Relaxed structures: MgLa2Pd3As4

In MgLa2Pd3As4, one Pd atom in 9 (4-fold site) was replaced by Cu, Zn or Ag. All runs used one cell of 30 atoms, in which the atoms and the lattice relaxed.

MgLa2Pd3As4 (C222), relaxed in r2SCAN (our DFT code):
{"group": "C222", "cell": {"a": 6.216, "b": 6.225, "c": 10.506}, "sites": [["As", "2c", 0, 0.5, 0.5], ["As", "2d", 0, 0, 0.5], ["As", "4k", 0.25, 0.25, 0.1435], ["La", "4k", 0.25, 0.25, 0.7358], ["Mg", "2a", 0, 0, 0], ["Pd", "2b", 0, 0.5, 0], ["Pd", "4k", 0.25, 0.25, 0.3824]]}

MgLa2Pd3As4 (C222), relaxed in PBEsol (our DFT code):
{"group": "C222", "cell": {"a": 6.152, "b": 6.154, "c": 10.421}, "sites": [["As", "2c", 0, 0.5, 0.5], ["As", "2d", 0, 0, 0.5], ["As", "4k", 0.25, 0.25, 0.1436], ["La", "4k", 0.25, 0.25, 0.7373], ["Mg", "2a", 0, 0, 0], ["Pd", "2b", 0, 0.5, 0], ["Pd", "4k", 0.25, 0.25, 0.3809]]}

MgLa2Pd3As4 (C222), relaxed in vdW-DF2 (VASP) (doubtful: it relaxed to a cell whose proportions differ from the given one's by over 8%):
{"group": "C222", "cell": {"a": 6.25, "b": 6.261, "c": 11.561}, "sites": [["As", "2c", 0, 0.5, 0.5], ["As", "2d", 0, 0, 0.5], ["As", "4k", 0.25, 0.25, 0.1432], ["La", "4k", 0.25, 0.25, 0.7427], ["Mg", "2a", 0, 0, 0], ["Pd", "2b", 0, 0.5, 0], ["Pd", "4k", 0.25, 0.25, 0.3659]]}

MgLa2Pd3As4 (started in C222), relaxed in HSE06 (our DFT code):
{"group": "P-4m2", "cell": {"a": 4.282, "c": 10.955}, "sites": [["As", "1c", 0.5, 0.5, 0.5], ["As", "1d", 0, 0, 0.5], ["As", "2g", 0, 0.5, 0.1451], ["La", "2g", 0, 0.5, 0.743], ["Mg", "1a", 0, 0, 0], ["Pd", "1b", 0.5, 0.5, 0], ["Pd", "2g", 0, 0.5, 0.3728]]}

Cu substituting for Pd (4-fold site) in MgLa2Pd3As4 (C222), 1 in 9, relaxed in r2SCAN (our DFT code):
{"group": "C222", "cell": {"a": 6.239, "b": 18.673, "c": 10.468}, "sites": [["As", "2c", 0, 0.5, 0.5], ["As", "2d", 0, 0, 0.5], ["As", "4h", 0, 0.1657, 0.5], ["As", "4h", 0, 0.3345, 0.5], ["As", "4k", 0.25, 0.25, 0.1454], ["As", "8l", 0.2384, 0.4194, 0.8602], ["Cu", "2b", 0, 0.5, 0], ["La", "4k", 0.25, 0.25, 0.733], ["La", "8l", 0.248, 0.0846, 0.2665], ["Mg", "2a", 0, 0, 0], ["Mg", "4g", 0, 0.3301, 0], ["Pd", "4g", 0, 0.1629, 0], ["Pd", "4k", 0.25, 0.25, 0.3858], ["Pd", "8l", 0.2499, 0.417, 0.6198]]}

Cu substituting for Pd (4-fold site) in MgLa2Pd3As4 (C222), 1 in 9, relaxed in PBEsol (our DFT code):
{"group": "C222", "cell": {"a": 6.163, "b": 18.452, "c": 10.398}, "sites": [["As", "2c", 0, 0.5, 0.5], ["As", "2d", 0, 0, 0.5], ["As", "4h", 0, 0.1657, 0.5], ["As", "4h", 0, 0.3345, 0.5], ["As", "4k", 0.25, 0.25, 0.146], ["As", "8l", 0.2395, 0.4189, 0.8598], ["Cu", "2b", 0, 0.5, 0], ["La", "4k", 0.25, 0.25, 0.7356], ["La", "8l", 0.2481, 0.0845, 0.2638], ["Mg", "2a", 0, 0, 0], ["Mg", "4g", 0, 0.33, 0], ["Pd", "4g", 0, 0.1639, 0], ["Pd", "4k", 0.25, 0.25, 0.384], ["Pd", "8l", 0.25, 0.4171, 0.6216]]}

Cu substituting for Pd (4-fold site) in MgLa2Pd3As4 (C222), 1 in 9, relaxed in vdW-DF2 (VASP) (doubtful: it relaxed to a cell whose proportions differ from the given one's by over 8%):
{"group": "C222", "cell": {"a": 6.293, "b": 18.803, "c": 11.477}, "sites": [["As", "2c", 0, 0.5, 0.5], ["As", "2d", 0, 0, 0.5], ["As", "4h", 0, 0.1663, 0.5], ["As", "4h", 0, 0.3345, 0.5], ["As", "4k", 0.25, 0.25, 0.1426], ["As", "8l", 0.2334, 0.42, 0.8608], ["Cu", "2b", 0, 0.5, 0], ["La", "4k", 0.25, 0.25, 0.7398], ["La", "8l", 0.2454, 0.085, 0.2612], ["Mg", "2a", 0, 0, 0], ["Mg", "4g", 0, 0.33, 0], ["Pd", "4g", 0, 0.1571, 0], ["Pd", "4k", 0.25, 0.25, 0.3674], ["Pd", "8l", 0.2489, 0.0836, 0.6364]]}

Cu substituting for Pd (4-fold site) in MgLa2Pd3As4 (C222), 1 in 9, relaxed in HSE06 (our DFT code):
{"group": "C222", "cell": {"a": 6.103, "b": 18.228, "c": 10.853}, "sites": [["As", "2c", 0, 0.5, 0.5], ["As", "2d", 0, 0, 0.5], ["As", "4h", 0, 0.1653, 0.5], ["As", "4h", 0, 0.335, 0.5], ["As", "4k", 0.25, 0.25, 0.1471], ["As", "8l", 0.2393, 0.4188, 0.8588], ["Cu", "2b", 0, 0.5, 0], ["La", "4k", 0.25, 0.25, 0.7378], ["La", "8l", 0.2473, 0.0848, 0.2618], ["Mg", "2a", 0, 0, 0], ["Mg", "4g", 0, 0.3295, 0], ["Pd", "4g", 0, 0.1635, 0], ["Pd", "4k", 0.25, 0.25, 0.3774], ["Pd", "8l", 0.2499, 0.417, 0.6289]]}

Zn substituting for Pd (4-fold site) in MgLa2Pd3As4 (C222), 1 in 9, relaxed in r2SCAN (our DFT code):
{"group": "C222", "cell": {"a": 6.263, "b": 18.857, "c": 10.442}, "sites": [["As", "2c", 0, 0.5, 0.5], ["As", "2d", 0, 0, 0.5], ["As", "4h", 0, 0.1657, 0.5], ["As", "4h", 0, 0.3348, 0.5], ["As", "4k", 0.25, 0.25, 0.1467], ["As", "8l", 0.2384, 0.4186, 0.8601], ["La", "4k", 0.25, 0.25, 0.7285], ["La", "8l", 0.2468, 0.086, 0.2727], ["Mg", "2a", 0, 0, 0], ["Mg", "4g", 0, 0.3277, 0], ["Pd", "4g", 0, 0.1617, 0], ["Pd", "4k", 0.25, 0.25, 0.3883], ["Pd", "8l", 0.2499, 0.0828, 0.619], ["Zn", "2b", 0, 0.5, 0]]}

Zn substituting for Pd (4-fold site) in MgLa2Pd3As4 (C222), 1 in 9, relaxed in PBEsol (our DFT code):
{"group": "C222", "cell": {"a": 6.187, "b": 18.6, "c": 10.381}, "sites": [["As", "2c", 0, 0.5, 0.5], ["As", "2d", 0, 0, 0.5], ["As", "4h", 0, 0.1656, 0.5], ["As", "4h", 0, 0.3348, 0.5], ["As", "4k", 0.25, 0.25, 0.1475], ["As", "8l", 0.2412, 0.4177, 0.8592], ["La", "4k", 0.25, 0.25, 0.7319], ["La", "8l", 0.2471, 0.0858, 0.2691], ["Mg", "2a", 0, 0, 0], ["Mg", "4g", 0, 0.3277, 0], ["Pd", "4g", 0, 0.1637, 0], ["Pd", "4k", 0.25, 0.25, 0.3862], ["Pd", "8l", 0.25, 0.0828, 0.6209], ["Zn", "2b", 0, 0.5, 0]]}

Zn substituting for Pd (4-fold site) in MgLa2Pd3As4 (C222), 1 in 9, relaxed in vdW-DF2 (VASP):
{"group": "C222", "cell": {"a": 6.359, "b": 19.054, "c": 11.357}, "sites": [["As", "2c", 0, 0.5, 0.5], ["As", "2d", 0, 0, 0.5], ["As", "4h", 0, 0.1653, 0.5], ["As", "4h", 0, 0.3358, 0.5], ["As", "4k", 0.25, 0.25, 0.1459], ["As", "8l", 0.2326, 0.4187, 0.8617], ["La", "4k", 0.25, 0.25, 0.7296], ["La", "8l", 0.2437, 0.0866, 0.2692], ["Mg", "2a", 0, 0, 0], ["Mg", "4g", 0, 0.3253, 0], ["Pd", "4g", 0, 0.1564, 0], ["Pd", "4k", 0.25, 0.25, 0.3733], ["Pd", "8l", 0.2489, 0.0827, 0.6358], ["Zn", "2b", 0, 0.5, 0]]}

Zn substituting for Pd (4-fold site) in MgLa2Pd3As4 (C222), 1 in 9, relaxed in HSE06 (our DFT code):
{"group": "C222", "cell": {"a": 6.159, "b": 18.474, "c": 10.727}, "sites": [["As", "2c", 0, 0.5, 0.5], ["As", "2d", 0, 0, 0.5], ["As", "4h", 0, 0.1646, 0.5], ["As", "4h", 0, 0.3359, 0.5], ["As", "4k", 0.25, 0.25, 0.1497], ["As", "8l", 0.2383, 0.4183, 0.8595], ["La", "4k", 0.25, 0.25, 0.7307], ["La", "8l", 0.2465, 0.0863, 0.2685], ["Mg", "2a", 0, 0, 0], ["Mg", "4g", 0, 0.3262, 0], ["Pd", "4g", 0, 0.1624, 0], ["Pd", "4k", 0.25, 0.25, 0.3835], ["Pd", "8l", 0.25, 0.4176, 0.6272], ["Zn", "2b", 0, 0.5, 0]]}

Ag substituting for Pd (4-fold site) in MgLa2Pd3As4 (C222), 1 in 9, relaxed in r2SCAN (our DFT code):
{"group": "C222", "cell": {"a": 6.266, "b": 18.756, "c": 10.516}, "sites": [["Ag", "2b", 0, 0.5, 0], ["As", "2c", 0, 0.5, 0.5], ["As", "2d", 0, 0, 0.5], ["As", "4h", 0, 0.1665, 0.5], ["As", "4h", 0, 0.3337, 0.5], ["As", "4k", 0.25, 0.25, 0.1465], ["As", "8l", 0.2474, 0.0853, 0.8551], ["La", "4k", 0.25, 0.25, 0.7325], ["La", "8l", 0.248, 0.0851, 0.2704], ["Mg", "2a", 0, 0, 0], ["Mg", "4g", 0, 0.3298, 0], ["Pd", "4g", 0, 0.1676, 0], ["Pd", "4k", 0.25, 0.25, 0.3856], ["Pd", "8l", 0.25, 0.0832, 0.6161]]}

Ag substituting for Pd (4-fold site) in MgLa2Pd3As4 (C222), 1 in 9, relaxed in PBEsol (our DFT code):
{"group": "C222", "cell": {"a": 6.19, "b": 18.539, "c": 10.435}, "sites": [["Ag", "2b", 0, 0.5, 0], ["As", "2c", 0, 0.5, 0.5], ["As", "2d", 0, 0, 0.5], ["As", "4h", 0, 0.1665, 0.5], ["As", "4h", 0, 0.3336, 0.5], ["As", "4k", 0.25, 0.25, 0.1464], ["As", "8l", 0.2467, 0.0854, 0.8547], ["La", "4k", 0.25, 0.25, 0.7349], ["La", "8l", 0.2485, 0.0848, 0.2677], ["Mg", "2a", 0, 0, 0], ["Mg", "4g", 0, 0.3304, 0], ["Pd", "4g", 0, 0.1676, 0], ["Pd", "4k", 0.25, 0.25, 0.3835], ["Pd", "8l", 0.25, 0.0832, 0.6177]]}

Ag substituting for Pd (4-fold site) in MgLa2Pd3As4 (C222), 1 in 9, relaxed in vdW-DF2 (VASP) (doubtful: it relaxed to a cell whose proportions differ from the given one's by over 8%):
{"group": "C222", "cell": {"a": 6.313, "b": 18.877, "c": 11.534}, "sites": [["Ag", "2b", 0, 0.5, 0], ["As", "2c", 0, 0.5, 0.5], ["As", "2d", 0, 0, 0.5], ["As", "4h", 0, 0.1653, 0.5], ["As", "4h", 0, 0.3346, 0.5], ["As", "4k", 0.25, 0.25, 0.1479], ["As", "8l", 0.249, 0.0851, 0.857], ["La", "4k", 0.25, 0.25, 0.7374], ["La", "8l", 0.2474, 0.0855, 0.2637], ["Mg", "2a", 0, 0, 0], ["Mg", "4g", 0, 0.3272, 0], ["Pd", "4g", 0, 0.1687, 0], ["Pd", "4k", 0.25, 0.25, 0.3713], ["Pd", "8l", 0.2494, 0.4174, 0.634]]}

Ag substituting for Pd (4-fold site) in MgLa2Pd3As4 (C222), 1 in 9, relaxed in HSE06 (our DFT code):
{"group": "C222", "cell": {"a": 6.128, "b": 18.301, "c": 10.89}, "sites": [["Ag", "2b", 0, 0.5, 0], ["As", "2c", 0, 0.5, 0.5], ["As", "2d", 0, 0, 0.5], ["As", "4h", 0, 0.1662, 0.5], ["As", "4h", 0, 0.3339, 0.5], ["As", "4k", 0.25, 0.25, 0.1476], ["As", "8l", 0.2488, 0.0848, 0.8538], ["La", "4k", 0.25, 0.25, 0.7376], ["La", "8l", 0.2478, 0.085, 0.265], ["Mg", "2a", 0, 0, 0], ["Mg", "4g", 0, 0.3293, 0], ["Pd", "4g", 0, 0.166, 0], ["Pd", "4k", 0.25, 0.25, 0.3769], ["Pd", "8l", 0.2497, 0.4169, 0.6249]]}
